Relaxed structures: Li2HgSiSe4

The Li and Hg atoms of Li2HgSiSe4 were arranged in different patterns on the sites that they share. All patterns used one cell of 16 atoms with 6 of these sites, and the atoms and the lattice relaxed.

Li2HgSiSe4 (Fmm2), relaxed in HSE06:
{"group": "Fmm2", "cell": {"a": 8.14, "b": 8.143, "c": 11.581}, "sites": [["Hg", "4a", 0, 0, 0.0002], ["Li", "8b", 0.25, 0.25, 0.25], ["Se", "8c", 0, 0.2191, 0.3774], ["Se", "8d", 0.219, 0, 0.6226], ["Si", "4a", 0, 0, 0.4999]]}

Li2HgSiSe4 (Fmm2), relaxed in PBEsol:
{"group": "Fmm2", "cell": {"a": 8.093, "b": 8.096, "c": 11.482}, "sites": [["Hg", "4a", 0, 0, 0.0004], ["Li", "8b", 0.25, 0.25, 0.25], ["Se", "8c", 0, 0.2204, 0.3758], ["Se", "8d", 0.2201, 0, 0.6242], ["Si", "4a", 0, 0, 0.4998]]}

Li2HgSiSe4 (Fmm2), relaxed in r2SCAN:
{"group": "Fmm2", "cell": {"a": 8.162, "b": 8.165, "c": 11.525}, "sites": [["Hg", "4a", 0, 0, 0.0003], ["Li", "8b", 0.25, 0.25, 0.25], ["Se", "8c", 0, 0.2186, 0.3767], ["Se", "8d", 0.2184, 0, 0.6233], ["Si", "4a", 0, 0, 0.4998]]}

Li2HgSiSe4 (C2), relaxed in HSE06:
{"group": "C2", "cell": {"a": 8.363, "b": 11.159, "c": 5.914, "beta": 134.99}, "sites": [["Hg", "2b", 0, 0.75, 0.5], ["Li", "2a", 0, 0, 0], ["Li", "2b", 0, 0.25, 0.5], ["Se", "4c", 0.2154, 0.3862, 0.452], ["Se", "4c", 0.2365, 0.6138, 0.021], ["Si", "2a", 0, 0.5, 0]]}

Li2HgSiSe4 (C2), relaxed in PBEsol:
{"group": "C2", "cell": {"a": 8.312, "b": 11.073, "c": 5.878, "beta": 134.98}, "sites": [["Hg", "2b", 0, 0.7501, 0.5], ["Li", "2a", 0, 0, 0], ["Li", "2b", 0, 0.2499, 0.5], ["Se", "4c", 0.2168, 0.3857, 0.4563], ["Se", "4c", 0.2394, 0.6143, 0.0225], ["Si", "2a", 0, 0.5, 0]]}

Li2HgSiSe4 (C2), relaxed in r2SCAN:
{"group": "C2", "cell": {"a": 8.369, "b": 11.153, "c": 5.918, "beta": 134.99}, "sites": [["Hg", "2b", 0, 0.7501, 0.5], ["Li", "2a", 0, 0, 0], ["Li", "2b", 0, 0.2499, 0.5], ["Se", "4c", 0.2148, 0.3862, 0.4524], ["Se", "4c", 0.2375, 0.6138, 0.0226], ["Si", "2a", 0, 0.5, 0]]}

Li2HgSiSe4 (Aem2), relaxed in PBEsol:
{"group": "Aem2", "cell": {"a": 8.322, "b": 8.392, "c": 10.955}, "sites": [["Hg", "4a", 0, 0, 0.4929], ["Li", "4b", 0.5, 0, 0.009], ["Li", "4c", 0.2769, 0.25, 0.7508], ["Se", "4c", 0.0083, 0.25, 0.1457], ["Se", "4c", 0.4636, 0.25, 0.1235], ["Se", "8d", 0.2641, 0.0234, 0.3647], ["Si", "4c", 0.2507, 0.25, 0.2488]]}

Li2HgSiSe4 (Aem2), relaxed in r2SCAN:
{"group": "Aem2", "cell": {"a": 8.39, "b": 8.415, "c": 11.073}, "sites": [["Hg", "4a", 0, 0, 0.4915], ["Li", "4b", 0.5, 0, 0.0086], ["Li", "4c", 0.2751, 0.25, 0.7502], ["Se", "4c", 0.0119, 0.25, 0.1463], ["Se", "4c", 0.4631, 0.25, 0.1256], ["Se", "8d", 0.2639, 0.0248, 0.3645], ["Si", "4c", 0.2518, 0.25, 0.2489]]}

Li2HgSiSe4 (Ama2), relaxed in PBEsol:
{"group": "Ama2", "cell": {"a": 8.358, "b": 8.31, "c": 11.006}, "sites": [["Hg", "4a", 0, 0, 0.5137], ["Li", "4a", 0, 0, 0.9866], ["Li", "4b", 0.25, 0.2326, 0.7481], ["Se", "4b", 0.25, 0.0137, 0.36], ["Se", "4b", 0.25, 0.471, 0.3697], ["Se", "8c", 0.0228, 0.231, 0.1354], ["Si", "4b", 0.25, 0.2529, 0.2511]]}

Li2HgSiSe4 (Ama2), relaxed in r2SCAN:
{"group": "Ama2", "cell": {"a": 8.39, "b": 8.391, "c": 11.11}, "sites": [["Hg", "4a", 0, 0, 0.515], ["Li", "4a", 0, 0, 0.9869], ["Li", "4b", 0.25, 0.2357, 0.7492], ["Se", "4b", 0.25, 0.0175, 0.3598], ["Se", "4b", 0.25, 0.4701, 0.3672], ["Se", "8c", 0.0244, 0.2319, 0.1355], ["Si", "4b", 0.25, 0.2533, 0.251]]}
